Relaxed structures: MoAlB4

A uniaxial stress strained MoAlB4 along [1-100]. Positive strain is tensile. The atoms and the rest of the lattice relaxed, so that the only stress is the imposed one.

MoAlB4 (P6/mmm), relaxed in PBEsol (our DFT code):
{"group": "P6/mmm", "cell": {"a": 2.969, "c": 6.706}, "sites": [["Al", "1b", 0, 0, 0.5], ["B", "4h", "1/3", "2/3", 0.2567], ["Mo", "1a", 0, 0, 0]]}

MoAlB4 (P6/mmm), relaxed in LDA (GPAW):
{"group": "P6/mmm", "cell": {"a": 2.946, "c": 6.652}, "sites": [["Al", "1b", 0, 0, 0.5], ["B", "4h", "1/3", "2/3", 0.2571], ["Mo", "1a", 0, 0, 0]]}

MoAlB4 (P6/mmm), relaxed in HSE06 (our DFT code):
{"group": "P6/mmm", "cell": {"a": 2.958, "c": 6.76}, "sites": [["Al", "1b", 0, 0, 0.5], ["B", "4h", "1/3", "2/3", 0.2588], ["Mo", "1a", 0, 0, 0]]}

MoAlB4 (P6/mmm), -0.8% uniaxial strain along [1-100], relaxed in PBEsol (our DFT code):
{"group": "Cmmm", "cell": {"a": 2.975, "b": 5.101, "c": 6.712}, "sites": [["Al", "2d", 0, 0, 0.5], ["B", "8n", 0, 0.3328, 0.2568], ["Mo", "2a", 0, 0, 0]]}

MoAlB4 (P6/mmm), -0.8% uniaxial strain along [1-100], relaxed in r2SCAN (our DFT code):
{"group": "Cmmm", "cell": {"a": 2.976, "b": 5.103, "c": 6.75}, "sites": [["Al", "2d", 0, 0, 0.5], ["B", "8n", 0, 0.3329, 0.2595], ["Mo", "2a", 0, 0, 0]]}

MoAlB4 (P6/mmm), -0.8% uniaxial strain along [1-100], relaxed in HSE06 (our DFT code):
{"group": "Cmmm", "cell": {"a": 2.965, "b": 5.082, "c": 6.764}, "sites": [["Al", "2d", 0, 0, 0.5], ["B", "8n", 0, 0.3327, 0.259], ["Mo", "2a", 0, 0, 0]]}

MoAlB4 (P6/mmm), -1.6% uniaxial strain along [1-100], relaxed in PBEsol (our DFT code):
{"group": "Cmmm", "cell": {"a": 2.982, "b": 5.06, "c": 6.719}, "sites": [["Al", "2d", 0, 0, 0.5], ["B", "8n", 0, 0.3323, 0.257], ["Mo", "2a", 0, 0, 0]]}

MoAlB4 (P6/mmm), -1.6% uniaxial strain along [1-100], relaxed in r2SCAN (our DFT code):
{"group": "Cmmm", "cell": {"a": 2.982, "b": 5.061, "c": 6.759}, "sites": [["Al", "2d", 0, 0, 0.5], ["B", "8n", 0, 0.3323, 0.2597], ["Mo", "2a", 0, 0, 0]]}

MoAlB4 (P6/mmm), -1.6% uniaxial strain along [1-100], relaxed in HSE06 (our DFT code):
{"group": "Cmmm", "cell": {"a": 2.973, "b": 5.041, "c": 6.769}, "sites": [["Al", "2d", 0, 0, 0.5], ["B", "8n", 0, 0.3319, 0.2592], ["Mo", "2a", 0, 0, 0]]}

MoAlB4 (P6/mmm), -2.4% uniaxial strain along [1-100], relaxed in PBEsol (our DFT code):
{"group": "Cmmm", "cell": {"a": 2.988, "b": 5.019, "c": 6.727}, "sites": [["Al", "2d", 0, 0, 0.5], ["B", "8n", 0, 0.3318, 0.2572], ["Mo", "2a", 0, 0, 0]]}

MoAlB4 (P6/mmm), -2.4% uniaxial strain along [1-100], relaxed in LDA (GPAW):
{"group": "Cmmm", "cell": {"a": 2.965, "b": 4.98, "c": 6.672}, "sites": [["Al", "2d", 0, 0, 0.5], ["B", "8n", 0, 0.3317, 0.2576], ["Mo", "2a", 0, 0, 0]]}

MoAlB4 (P6/mmm), -2.4% uniaxial strain along [1-100], relaxed in OFR2 (VASP):
{"group": "Cmmm", "cell": {"a": 2.994, "b": 5.03, "c": 6.782}, "sites": [["Al", "2d", 0, 0, 0.5], ["B", "8n", 0, 0.3318, 0.2585], ["Mo", "2a", 0, 0, 0]]}

MoAlB4 (P6/mmm), -2.4% uniaxial strain along [1-100], relaxed in r2SCAN (our DFT code):
{"group": "Cmmm", "cell": {"a": 2.987, "b": 5.02, "c": 6.77}, "sites": [["Al", "2d", 0, 0, 0.5], ["B", "8n", 0, 0.3318, 0.2599], ["Mo", "2a", 0, 0, 0]]}

MoAlB4 (P6/mmm), -2.4% uniaxial strain along [1-100], relaxed in HSE06 (our DFT code):
{"group": "Cmmm", "cell": {"a": 2.98, "b": 5.0, "c": 6.775}, "sites": [["Al", "2d", 0, 0, 0.5], ["B", "8n", 0, 0.3313, 0.2593], ["Mo", "2a", 0, 0, 0]]}

MoAlB4 (P6/mmm), -2.4% uniaxial strain along [1-100], other dimensions held, relaxed in PBEsol (our DFT code):
{"group": "Cmmm", "cell": {"a": 2.969, "b": 5.019, "c": 6.706}, "sites": [["Al", "2d", 0, 0, 0.5], ["B", "8n", 0, 0.3321, 0.2576], ["Mo", "2a", 0, 0, 0]]}

MoAlB4 (P6/mmm), -2.4% uniaxial strain along [1-100], other dimensions held, relaxed in r2SCAN (our DFT code):
{"group": "Cmmm", "cell": {"a": 2.97, "b": 5.02, "c": 6.743}, "sites": [["Al", "2d", 0, 0, 0.5], ["B", "8n", 0, 0.3321, 0.2603], ["Mo", "2a", 0, 0, 0]]}

MoAlB4 (P6/mmm), -2.4% uniaxial strain along [1-100], other dimensions held, relaxed in HSE06 (our DFT code):
{"group": "Cmmm", "cell": {"a": 2.958, "b": 5.0, "c": 6.76}, "sites": [["Al", "2d", 0, 0, 0.5], ["B", "8n", 0, 0.3317, 0.2597], ["Mo", "2a", 0, 0, 0]]}
